Relaxed structures: MgCu2SbS4

One point defect at a time was put into MgCu2SbS4: Mg vacancy; Sb-on-Mg antisite; Cu vacancy. The perfect cell has 32 atoms. Its lattice was held, and the atoms relaxed.

A neutral Mg vacancy in MgCu2SbS4 (I-42m), 32-atom cell, relaxed in r2SCAN:
{"group": "I-4m2", "cell": {"a": 7.887, "c": 21.909}, "sites": [["Cu", "16j", 0.2435, 0.2511, 0.8782], ["Mg", "2b", 0, 0, 0.5], ["Mg", "2c", 0, 0.5, 0.25], ["Mg", "2d", 0, 0.5, 0.75], ["S", "8i", 0, 0.2447, 0.9357], ["S", "8i", 0, 0.2543, 0.6784], ["S", "8i", 0, 0.257, 0.4345], ["S", "8i", 0, 0.2582, 0.1776], ["Sb", "4e", 0, 0, 0.2488], ["Sb", "4f", 0, 0.5, 0.5064]]}

A neutral Mg vacancy in MgCu2SbS4 (I-42m), 32-atom cell, relaxed in PBEsol:
{"group": "I-4m2", "cell": {"a": 7.835, "c": 21.728}, "sites": [["Cu", "16j", 0.2436, 0.2514, 0.8785], ["Mg", "2b", 0, 0, 0.5], ["Mg", "2c", 0, 0.5, 0.25], ["Mg", "2d", 0, 0.5, 0.75], ["S", "8i", 0, 0.2401, 0.935], ["S", "8i", 0, 0.2545, 0.6771], ["S", "8i", 0, 0.2561, 0.4327], ["S", "8i", 0, 0.2572, 0.1766], ["Sb", "4e", 0, 0, 0.2491], ["Sb", "4f", 0, 0.5, 0.5066]]}

A neutral Sb-on-Mg antisite in MgCu2SbS4 (I-42m), 32-atom cell, relaxed in r2SCAN:
{"group": "I-4m2", "cell": {"a": 7.887, "c": 21.909}, "sites": [["Cu", "16j", 0.2434, 0.2472, 0.3719], ["Mg", "2b", 0, 0, 0.5], ["Mg", "2c", 0, 0.5, 0.25], ["Mg", "2d", 0, 0.5, 0.75], ["S", "8i", 0, 0.2372, 0.4285], ["S", "8i", 0, 0.2497, 0.919], ["S", "8i", 0, 0.2525, 0.6826], ["S", "8i", 0, 0.2632, 0.18], ["Sb", "2a", 0, 0, 0], ["Sb", "4e", 0, 0, 0.2464], ["Sb", "4f", 0, 0.5, 0.0011]]}

A neutral Sb-on-Mg antisite in MgCu2SbS4 (I-42m), 32-atom cell, relaxed in PBEsol:
{"group": "I-4m2", "cell": {"a": 7.835, "c": 21.728}, "sites": [["Cu", "16j", 0.2438, 0.2478, 0.372], ["Mg", "2b", 0, 0, 0.5], ["Mg", "2c", 0, 0.5, 0.25], ["Mg", "2d", 0, 0.5, 0.75], ["S", "8i", 0, 0.2378, 0.4276], ["S", "8i", 0, 0.2501, 0.9188], ["S", "8i", 0, 0.2547, 0.6808], ["S", "8i", 0, 0.2624, 0.1791], ["Sb", "2a", 0, 0, 0], ["Sb", "4e", 0, 0, 0.2473], ["Sb", "4f", 0, 0.5, 0.0011]]}

A neutral Cu vacancy in MgCu2SbS4 (I-42m), 32-atom cell, relaxed in r2SCAN:
{"group": "I-4", "cell": {"a": 7.887, "c": 21.909}, "sites": [["Cu", "2a", 0, 0, 0], ["Cu", "2b", 0, 0, 0.5], ["Cu", "2c", 0, 0.5, 0.25], ["Cu", "4e", 0, 0, 0.2561], ["Cu", "4f", 0, 0.5, 0.5005], ["Mg", "8g", 0.2408, 0.2518, 0.6297], ["S", "8g", 0.0039, 0.2467, 0.1967], ["S", "8g", 0.0139, 0.7498, 0.9443], ["S", "8g", 0.0171, 0.7484, 0.692], ["S", "8g", 0.0175, 0.7496, 0.445], ["Sb", "8g", 0.2431, 0.7475, 0.1222]]}

A neutral Cu vacancy in MgCu2SbS4 (I-42m), 32-atom cell, relaxed in PBEsol:
{"group": "I-4", "cell": {"a": 7.835, "c": 21.728}, "sites": [["Cu", "2a", 0, 0, 0], ["Cu", "2b", 0, 0, 0.5], ["Cu", "2c", 0, 0.5, 0.25], ["Cu", "4e", 0, 0, 0.257], ["Cu", "4f", 0, 0.5, 0.5007], ["Mg", "8g", 0.24, 0.2514, 0.6309], ["S", "8g", 0.0025, 0.2462, 0.1979], ["S", "8g", 0.0154, 0.7501, 0.9452], ["S", "8g", 0.0183, 0.7453, 0.6944], ["S", "8g", 0.019, 0.7495, 0.4459], ["Sb", "8g", 0.2432, 0.7475, 0.1219]]}
